Relaxed structures: Nb2AsP

Films of Nb2AsP with (010) faces were cut to different thicknesses. Each has the bulk's composition, and bare surfaces. Indices refer to the conventional cell of the ordered crystal (Imm2). On the tetragonal axes of the simpler crystal in which P and As aren't told apart, (010) is of the type {100}. The in-plane lattice was held at the bulk's, and all atoms relaxed.

Nb2AsP (Imm2), relaxed in LDA (VASP):
{"group": "Imm2", "cell": {"a": 3.342, "b": 3.385, "c": 11.399}, "sites": [["As", "2b", 0, 0.5, 0.0828], ["Nb", "2a", 0, 0, 0.2548], ["Nb", "2b", 0, 0.5, 0.4961], ["P", "2a", 0, 0, 0.8323]]}

The (010) surface of Nb2AsP (Imm2), 5.1 Å film, relaxed in LDA (VASP):
12
Lattice="11.3996 0 0 0 3.3416 0 0 0 16.3772" pbc="T T F"
Nb 0.016 1.671 6.538
As 6.677 1.671 6.508
Nb 2.751 0 6.609
P 9.644 0 6.572
As 0.873 0 8.189
Nb 5.607 0 8.189
P 3.676 1.671 8.189
Nb 8.642 1.671 8.189
Nb 2.751 0 9.768
P 9.644 0 9.805
Nb 0.016 1.671 9.839
As 6.677 1.671 9.87

The (010) surface of Nb2AsP (Imm2), 6.8 Å film, relaxed in LDA (VASP):
16
Lattice="11.3996 0 0 0 3.3416 0 0 0 18.0658" pbc="T T F"
As 6.734 1.671 6.277
P 9.765 0 6.538
Nb 0.138 1.671 6.714
Nb 2.619 0 6.763
Nb 5.569 0 7.93
Nb 8.633 1.671 8.006
P 3.66 1.671 8.228
As 0.866 0 8.494
As 6.566 1.671 9.572
P 9.36 0 9.838
Nb 2.933 0 10.06
Nb 11.269 1.671 10.136
Nb 8.319 1.671 11.303
Nb 5.838 0 11.351
P 4.065 1.671 11.527
As 1.034 0 11.788

The (010) surface of Nb2AsP (Imm2), 8.4 Å film, relaxed in LDA (VASP):
20
Lattice="11.3996 0 0 0 3.3416 0 0 0 19.7544" pbc="T T F"
As 6.689 1.671 6.388
Nb 2.737 0 6.633
P 9.697 0 6.606
Nb 0.075 1.671 6.563
Nb 5.657 0 8.14
Nb 8.578 1.671 8.119
P 3.752 1.671 8.161
As 0.91 0 8.272
Nb 2.914 0 9.877
P 9.386 0 9.877
As 6.615 1.671 9.877
Nb 11.25 1.671 9.877
As 0.91 0 11.482
Nb 5.657 0 11.615
P 3.752 1.671 11.594
Nb 8.578 1.671 11.635
Nb 2.737 0 13.122
P 9.697 0 13.148
Nb 0.075 1.671 13.192
As 6.689 1.671 13.367

The (010) surface of Nb2AsP (Imm2), 10.1 Å film, relaxed in LDA (VASP):
24
Lattice="11.3996 0 0 0 3.3416 0 0 0 21.443" pbc="T T F"
As 6.713 1.671 6.345
P 9.74 0 6.564
Nb 0.124 1.671 6.604
Nb 2.72 0 6.707
Nb 5.635 0 8.042
Nb 8.614 1.671 8.051
P 3.724 1.671 8.225
As 0.886 0 8.341
P 9.432 0 9.821
As 6.615 1.671 9.754
Nb 2.872 0 9.961
Nb 11.3 1.671 9.994
Nb 5.6 0 11.449
Nb 8.572 1.671 11.482
P 3.732 1.671 11.622
As 0.915 0 11.689
As 6.586 1.671 13.102
P 9.424 0 13.218
Nb 2.914 0 13.392
Nb 11.335 1.671 13.401
Nb 8.42 1.671 14.736
Nb 5.824 0 14.839
P 4.041 1.671 14.879
As 1.013 0 15.098
